Crystal record: Cd3P2 (I41/acd)

This crystal was built from Cd3As2 (I41/acd) by replacing As by P.

PBEsol: plane-wave DFT (our DFT code), gave the structure
HSE06: hybrid DFT (VASP), at the PBEsol geometry
PET-MAD-S 1.6: machine-learned potential, relaxed for itself
r2SCAN: meta-GGA DFT (VASP), at the PBEsol geometry

Computing times, on virtual CPUs of a shared AMD EPYC server
Method | k-points | One run
PBEsol (our DFT code) | 4×4×4 | 3.1 min on 16 CPUs
r2SCAN (VASP) | 4×4×4 | not given
HSE06 (VASP) | 2×2×2 | not given
PET-MAD-S 1.6 | n/a | 1.8 s on 1 CPU
One run is the wall time to compute the 80-atom cell from scratch, at fixed geometry with those k-points, plus any analysis of its bands, orbitals and charges, which differs between methods.

The formation energy's elemental references include orthorhombic P.

Tetragonal, I41/acd (No. 142, origin choice 1), with a = 12.239 Å, c = 24.661 Å
P 32g (0.2533, 0.0069, 0.0018), 16d (0, 0, 0.1257), 16e (1/4, 0.2597, 0.1250)
Cd 32g (0.1415, 0.1189, 0.1779), 32g (0.1090, 0.3940, 0.1976), 32g (0.1190, 0.3536, 0.0628)

Cd has 4 P at 2.50 to 2.98 Å.

At 0 K, PBEsol finds no imaginary vibration at the zone centre, though PET-MAD-S 1.6 finds a vibration that is very soft or unstable.

Property | Method and value
Band gap (eV) | PBEsol gives 0.00, HSE06 gives 0.76, r2SCAN gives 0.45
Formation energy (eV/atom) | PBEsol gives −0.037, PET-MAD-S 1.6 gives −0.150
Volume per atom (Å³) | PBEsol gives 23.09, PET-MAD-S 1.6 gives 23.79
Bulk modulus (GPa) | PBEsol gives 61, PET-MAD-S 1.6 gives 57
Harmonic-mean electron mass (m_e) | r2SCAN gives 0.046
Harmonic-mean hole mass (m_e) | r2SCAN gives 0.12
Shear modulus (GPa) | PBEsol gives 24, PET-MAD-S 1.6 gives 23

It has no band gap in PBEsol.

A sample of this composition has been made, with a cell that fits P42/nmc (quoted by Yel'kin et al., 2008).